Relaxed structures: Ca3La3Pd4

In Ca3La3Pd4, one Pd atom in 12 (site 1 of 3) was replaced by Li or Pt. All runs used one cell of 30 atoms, in which the atoms and the lattice relaxed.

Li substituting for Pd (site 1 of 3) in Ca3La3Pd4 (C2), 1 in 12, relaxed in r2SCAN:
30
Lattice="4.1586 -5.642 5.8106 -4.1586 5.642 5.8106 -8.3067 -5.6343 5.8106" pbc="T T T"
Ca -0.079 0.026 0.13
Pd -2.066 -1.493 1.954
La -0.018 -0.048 3.761
Ca -2.162 -2.917 4.779
Ca 2.119 -2.883 4.81
Ca -6.188 -2.775 4.834
Ca -2.123 2.78 4.834
Ca -4.073 -5.663 5.94
Pd -6.178 0.019 6.131
Pd -2.132 -0.014 6.131
La -0.077 -1.882 7.557
La -8.233 -1.908 7.651
Pd -2.065 -7.168 7.8
Pd -6.251 -7.111 7.753
Pd -6.208 -4.161 7.753
Pd -2.086 -4.144 7.765
Pd 2.072 -4.111 7.8
La -4.149 -1.813 7.778
La -4.162 1.818 7.778
Pd -6.355 -0.004 9.152
Pd -1.956 0.009 9.152
La 0.004 -5.639 9.48
La -4.134 -5.589 9.571
Ca -6.271 -2.754 10.621
Ca -1.99 -2.72 10.589
Ca -4.155 0.003 11.575
Pd -6.229 -5.636 12.237
La -4.075 -3.755 13.368
La -8.384 -3.721 13.462
Li -6.229 -5.636 15.002

Li substituting for Pd (site 1 of 3) in Ca3La3Pd4 (C2), 1 in 12, relaxed in PBEsol:
30
Lattice="4.0862 -5.5711 5.7213 -4.0862 5.5711 5.7213 -8.1643 -5.5652 5.7213" pbc="T T T"
Ca -0.074 0.03 0.131
Pd -2.029 -1.466 1.929
La -0.014 -0.04 3.721
Ca -2.126 -2.874 4.709
Ca 2.08 -2.844 4.732
Ca -6.076 -2.75 4.754
Ca -2.091 2.754 4.754
Ca -4.006 -5.597 5.852
Pd -6.076 0.016 6.047
Pd -2.091 -0.012 6.047
La -0.074 -1.868 7.443
La -8.092 -1.883 7.522
Pd -6.146 -7.021 7.635
Pd -6.099 -4.111 7.635
Pd -2.03 -7.077 7.684
Pd -2.052 -4.101 7.651
Pd 2.035 -4.061 7.684
La -4.076 -1.79 7.656
La -4.091 1.794 7.656
Pd -6.254 -0.003 9.005
Pd -1.913 0.007 9.005
La 0.003 -5.569 9.352
La -4.066 -5.528 9.442
Ca -1.955 -2.693 10.43
Ca -6.161 -2.723 10.453
Ca -4.083 0.002 11.404
Pd -6.123 -5.566 12.012
La -8.239 -3.678 13.244
La -4.007 -3.699 13.164
Li -6.123 -5.566 14.752

Pt substituting for Pd (site 1 of 3) in Ca3La3Pd4 (C2), 1 in 12, relaxed in r2SCAN:
30
Lattice="4.1633 -5.6122 5.7289 -4.1633 5.6122 5.7289 -8.3215 -5.6085 5.7289" pbc="T T T"
Pd -2.083 -1.488 1.927
Ca 2.078 -2.878 4.749
Ca -6.251 -2.878 4.763
Ca -2.067 -2.867 4.762
Ca 0.002 -5.611 5.736
Pd -6.255 0.006 6.078
Pd -2.068 -0.003 6.078
Pd -2.08 -7.082 7.645
Pd 2.083 -4.14 7.645
La -8.352 -1.8 7.619
La -4.159 -1.823 7.595
La 0.028 -1.816 7.632
La -4.164 1.825 7.595
Pd -6.234 -7.099 7.659
Pd -6.247 -4.119 7.659
Pd -2.077 -4.122 7.656
Pd -6.221 0.006 9.043
Pd -2.103 -0.003 9.043
La -8.32 -5.604 9.409
La -4.161 -5.615 9.409
La 0.002 -5.611 9.431
Ca -10.394 -2.728 10.492
Ca -6.238 -2.732 10.478
Ca -2.093 -2.743 10.491
Ca -12.459 -0.003 11.433
Ca -8.348 0.009 11.433
Pd -6.241 -5.609 11.757
La -8.293 -3.806 13.348
La -4.188 -3.794 13.361
Pt -6.241 -5.609 14.803

Pt substituting for Pd (site 1 of 3) in Ca3La3Pd4 (C2), 1 in 12, relaxed in PBEsol:
30
Lattice="4.0871 -5.5449 5.6571 -4.0871 5.5449 5.6571 -8.1695 -5.5414 5.6571" pbc="T T T"
Pd -2.045 -1.468 1.906
Ca -6.136 -2.839 4.699
Ca -2.029 -2.828 4.699
Ca 2.04 -2.837 4.691
Ca 0.002 -5.544 5.668
Pd -6.14 0.004 5.998
Pd -2.031 -0.002 5.998
La -8.191 -1.783 7.521
La -4.084 -1.802 7.498
La 0.022 -1.794 7.532
La -4.087 1.804 7.498
Pd -6.122 -7.01 7.567
Pd -2.042 -6.996 7.555
Pd -6.131 -4.074 7.567
Pd -2.039 -4.075 7.563
Pd 2.045 -4.091 7.555
Pd -6.107 0.004 8.921
Pd -2.065 -0.002 8.921
La -8.169 -5.537 9.298
La -4.085 -5.547 9.298
La 0.002 -5.544 9.317
Ca -6.124 -2.706 10.348
Ca -10.204 -2.7 10.356
Ca -2.055 -2.714 10.356
Ca -12.236 -0.003 11.295
Ca -8.192 0.008 11.295
Pd -6.127 -5.542 11.62
La -8.149 -3.756 13.178
La -4.106 -3.748 13.189
Pt -6.127 -5.542 14.602
